Relaxed structures: Bi3SbTe6

In Bi3SbTe6, one Te atom in 18 (site 3 of 6) was replaced by P, As or Br. All runs used one cell of 30 atoms, in which the atoms and the lattice relaxed.

P substituting for Te (site 3 of 6) in Bi3SbTe6 (Cm), 1 in 18, relaxed in PBE+D3(BJ) (VASP):
30
Lattice="-0.0146 7.468 0.0041 -6.4894 3.7467 0.0083 -2.1823 1.26 20.087" pbc="T T T"
Bi -2.159 1.248 2.031
Bi -4.328 4.985 2.035
Bi -6.496 8.722 2.04
Te -6.475 6.225 3.827
Te -2.156 6.22 3.814
Te -4.326 9.955 3.818
Te -6.503 3.768 6.395
Te -2.2 3.757 6.379
Te -4.361 7.478 6.395
Sb -2.183 1.264 8.065
Sb -6.522 8.736 8.074
Sb -4.353 5 8.167
Te -2.16 6.25 9.989
Te -6.529 6.256 9.99
Te -4.354 9.944 9.993
Bi -6.315 3.847 12.172
Bi -2.349 3.843 12.158
Bi -4.336 7.275 12.172
P -4.324 4.983 13.672
Te -2.16 1.248 13.81
Te -6.496 8.723 13.818
Te -4.355 2.56 16.214
Te -6.493 6.235 16.223
Te -2.241 6.221 16.214
Bi -2.181 3.745 17.993
Bi -4.358 7.512 17.986
Bi -6.546 11.216 17.991
Te -4.348 4.997 20.039
Te -6.512 8.737 20.074
Te -2.194 8.722 20.07

As substituting for Te (site 3 of 6) in Bi3SbTe6 (Cm), 1 in 18, relaxed in PBE+D3(BJ) (VASP):
30
Lattice="-0.0128 7.4841 0.0047 -6.5007 3.7532 0.0093 -2.1885 1.2635 20.0778" pbc="T T T"
Bi -2.162 1.249 2.034
Bi -4.334 4.995 2.041
Bi -6.505 8.739 2.043
Te -6.486 6.237 3.822
Te -2.158 6.233 3.814
Te -4.331 9.975 3.818
Te -6.521 3.77 6.386
Te -2.198 3.761 6.372
Te -4.367 7.501 6.386
Sb -2.187 1.266 8.055
Sb -4.363 5.011 8.147
Sb -6.532 8.753 8.065
Te -6.527 6.26 9.972
Te -2.176 6.256 9.969
Te -4.361 9.979 9.974
Bi -6.365 3.834 12.14
Bi -2.323 3.833 12.135
Bi -4.344 7.334 12.14
Te -2.164 1.252 13.787
As -4.336 4.996 13.769
Te -6.509 8.74 13.796
Te -4.364 2.56 16.218
Te -2.241 6.238 16.218
Te -6.509 6.25 16.232
Bi -2.191 3.757 17.994
Bi -4.365 7.522 17.992
Bi -6.552 11.241 17.997
Te -4.356 5.007 20.037
Te -6.525 8.753 20.068
Te -8.698 12.497 20.072

Br substituting for Te (site 3 of 6) in Bi3SbTe6 (Cm), 1 in 18, relaxed in PBE+D3(BJ) (VASP):
30
Lattice="-0.0065 7.6277 -0.0001 -6.6154 3.8194 -0.0003 -2.2044 1.2727 19.7045" pbc="T T T"
Te -2.208 3.816 0.054
Te -4.413 7.637 0.065
Te -6.626 11.443 0.065
Bi -2.206 1.273 2.042
Bi -6.62 8.905 2.042
Bi -4.413 5.089 2.054
Te -6.616 6.361 3.791
Te -2.206 6.359 3.778
Te -4.416 10.171 3.778
Te -2.201 3.812 6.238
Te -4.416 7.634 6.237
Te -6.625 11.447 6.237
Sb -4.413 5.089 7.79
Sb -6.617 8.904 7.883
Sb -2.21 8.899 7.883
Te -6.62 6.363 9.797
Te -2.201 6.365 9.805
Te -4.418 10.164 9.805
Bi -2.098 3.752 11.688
Bi -4.412 7.75 11.697
Bi -6.723 11.385 11.697
Br -4.409 5.087 13.294
Te -2.202 1.273 13.489
Te -6.618 8.902 13.488
Te -4.414 2.564 16.025
Te -6.612 6.359 16.031
Te -2.226 6.353 16.025
Bi -2.205 3.814 17.748
Bi -4.414 7.642 17.738
Bi -6.631 11.441 17.738
